Relaxed structures: EuAu5

In EuAu5, one Eu atom in 6 was replaced by Sr or Lu. All runs used one cell of 36 atoms, in which the atoms and the lattice relaxed.

EuAu5 (P6/mmm), spin-polarized, relaxed in PBEsol:
{"group": "P6/mmm", "cell": {"a": 5.526, "c": 4.617}, "sites": [["Au", "2c", "1/3", "2/3", 0], ["Au", "3g", 0, 0.5, 0.5], ["Eu", "1a", 0, 0, 0]]}

Sr substituting for Eu in EuAu5 (P6/mmm), 1 in 6, spin-polarized, relaxed in PBEsol:
{"group": "P6/mmm", "cell": {"a": 9.587, "c": 9.225}, "sites": [["Au", "6i", 0, 0.5, 0.2518], ["Au", "6j", 0, 0.3363, 0], ["Au", "6k", 0, 0.3319, 0.5], ["Au", "12o", 0.1671, 0.3342, 0.2493], ["Eu", "1b", 0, 0, 0.5], ["Eu", "2c", "1/3", "2/3", 0], ["Eu", "2d", "1/3", "2/3", 0.5], ["Sr", "1a", 0, 0, 0]]}

Lu substituting for Eu in EuAu5 (P6/mmm), 1 in 6, spin-polarized, relaxed in PBEsol:
{"group": "P6mm", "cell": {"a": 9.524, "c": 9.274}, "sites": [["Au", "3c", 0, 0.5, 0.2357], ["Au", "3c", 0, 0.5, 0.7565], ["Au", "6d", 0, 0.3156, 0.9943], ["Au", "6d", 0, 0.3398, 0.4954], ["Au", "6e", 0.1663, 0.3326, 0.2504], ["Au", "6e", 0.1684, 0.3368, 0.7403], ["Eu", "1a", 0, 0, 0.5163], ["Eu", "2b", "1/3", "2/3", 0.0019], ["Eu", "2b", "1/3", "2/3", 0.5072], ["Lu", "1a", 0, 0, 0.073]]}
